Relaxed structures: CuBiOTe

In CuBiOTe, every Bi atom was replaced by V or La. Each began in the structure of CuBiOTe, and the atoms and the lattice relaxed within its symmetry.

CuVOTe (P4/nmm), spin-polarized, relaxed in PBE (CP2K):
{"group": "P4/nmm", "origin": 2, "cell": {"a": 3.665, "c": 9.724}, "sites": [["Cu", "2b", 0.25, 0.75, 0.5], ["O", "2a", 0.25, 0.75, 0], ["Te", "2c", 0.25, 0.25, 0.2967], ["V", "2c", 0.25, 0.25, 0.9063]]}

CuLaOTe (P4/nmm), relaxed in PBEsol (VASP):
{"group": "P4/nmm", "origin": 2, "cell": {"a": 4.134, "c": 9.182}, "sites": [["Cu", "2b", 0.25, 0.75, 0.5], ["La", "2c", 0.25, 0.25, 0.8716], ["O", "2a", 0.25, 0.75, 0], ["Te", "2c", 0.25, 0.25, 0.3243]]}
